Monoclinic HfTaSi2O7 from first principles

HfTaSi2O7 was modelled from HfVSi2O7 (C2) by replacing V by Ta.

How was it computed?
Our DFT code relaxed the cell in r2SCAN, with our DFT code's soft PAW datasets, plane waves to 500 eV, Gaussian smearing of 0.1 eV. A copy was also relaxed with the machine-learned potential CHGNet 0.3.0.

Computing times, on virtual CPUs of a shared AMD EPYC server
Method | k-points | One run
r2SCAN (our DFT code) | 7×7×7 | 1.8 min on 1 CPU
rSCAN (VASP) | 7×7×7 | not given
TM (VASP) | 7×7×7 | not given
HSE06 (our DFT code) | 7×7×7 | 84 s on 6 CPUs
CHGNet 0.3.0 | n/a | under 1 s on 1 CPU
One run is the wall time to compute the 11-atom cell from scratch, at fixed geometry with those k-points, plus any analysis of its bands, orbitals and charges, which differs between methods.

The density of states is a broadened average over interpolated bands, and can be 20% or more from the value at the Fermi level itself.

Where are the atoms?
The crystal is monoclinic (C2). Its primitive cell in fractional coordinates:
a, b, c = 5.129, 5.129, 5.04 Å; α, β, γ = 95.47°, 95.47°, 99.59°
O 0.3041 0.6959 0.5
O 0.9365 0.3078 0.3129
O 0.6922 0.0635 0.6871
O 0.3972 0.0988 0.2166
O 0.9012 0.6028 0.7834
O 0.2462 0.2727 0.7721
O 0.7273 0.7538 0.2279
Si 0.5363 0.9055 0.4069
Si 0.0945 0.4637 0.5931
Ta 0.6503 0.3497 0
Hf 0.9853 0.0147 0

What does the calculation predict?
Formation energy (eV/atom): r2SCAN gives −2.791
Volume per atom (Å³): r2SCAN gives 11.75, CHGNet 0.3.0 gives 11.94
Density of states within 0.4 eV of E_F (states/eV per atom): r2SCAN gives 0.25
Highest phonon at Γ (cm⁻¹): r2SCAN gives 1178, CHGNet 0.3.0 gives 1055

It has no band gap in r2SCAN, and the states at the Fermi level are mainly Ta d and Hf d. It has none in HSE06 either.

What is known of its stability?
At 0 K, r2SCAN finds no imaginary vibration at the zone centre, though CHGNet 0.3.0 finds it unstable, with imaginary vibration at the zone centre (down to 57i cm⁻¹).